Computed properties of CdLaY (Cmcm)

CdLaY was built from MgLaY (Cmcm) by replacing Mg by Cd.

Structure relaxed by r2SCAN in our DFT code. Relaxed separately: PBEsol (our DFT code).

Computing times, on virtual CPUs of a shared Intel Xeon server
Method | k-points | One run
r2SCAN (our DFT code) | 8×8×7 | 2.3 min on 1 CPU
PBEsol (our DFT code) | 8×8×7 | 1.9 min on 1 CPU
r2SCAN-L (VASP) | 8×8×7 | not given
revTPSS (VASP) | 8×8×7 | not given
HSE06 (our DFT code) | 7×7×6 | 95 s on 8 CPUs
HSE03+SOC (our DFT code) | 7×7×6 | 5.4 min on 16 CPUs
One run is the wall time to compute the 6-atom cell from scratch, at fixed geometry with those k-points, plus any analysis of its bands, orbitals and charges, which differs between methods.

The plasma energy is the unscreened one, from the bands' slopes on the Fermi surface, which was sampled on a fine grid of its own, and not on the k-mesh. It is not the plasmon's energy, which is shifted by transitions between bands. Among metals that have been measured, Drude fits to optical data mostly come within 10% of such values for simple and noble metals. They are up to about 40% lower for transition metals and their compounds, and lower still for strongly correlated ones. The mean over directions is a root mean square. The resistivity is only the part that phonons cause in a perfect, ordered crystal, by the Boltzmann equation with harmonic phonons and no thermal expansion. In tests, half of 74 compounds measured 1.1 to 2 times r2SCAN's value, or 1.2 to 2.1 times PBEsol's, in part from their defects. A quarter measured more, carbides often several times as much, and a few about a third less than was computed. The mean over directions is the inverse of the mean conductivity, and is near a polycrystal's value.

The crystal is orthorhombic (Cmcm). Its primitive cell in POSCAR format:
CdLaY
1.0
2.6632 -6.3614 0
2.6632 6.3614 0
0 0 5.3529
Cd Y La
2 2 2
Direct
0.2463 0.7537 0.25
0.7537 0.2463 0.75
0.6087 0.3913 0.25
0.3913 0.6087 0.75
0.9148 0.0852 0.25
0.0852 0.9148 0.75

At 0 K, r2SCAN finds no imaginary vibration in a supercell of 48 atoms.

Property | r2SCAN | PBEsol
Formation energy (eV/atom) | −0.251 | −0.217
Volume per atom (Å³) | 30.23 | 28.59
Resistivity from phonons at 300 K (mean over directions), in μΩ cm | 81.5 | 68.2
Drude plasma energy (mean over directions), in eV | 2.48 | 2.76

It has no band gap in r2SCAN, and the states at the Fermi level are mainly Y d and La d. It has none in HSE06 or HSE03+SOC either. With a finer grid through the Fermi surface, r2SCAN gives a Drude plasma energy (mean over directions) of 2.57 eV.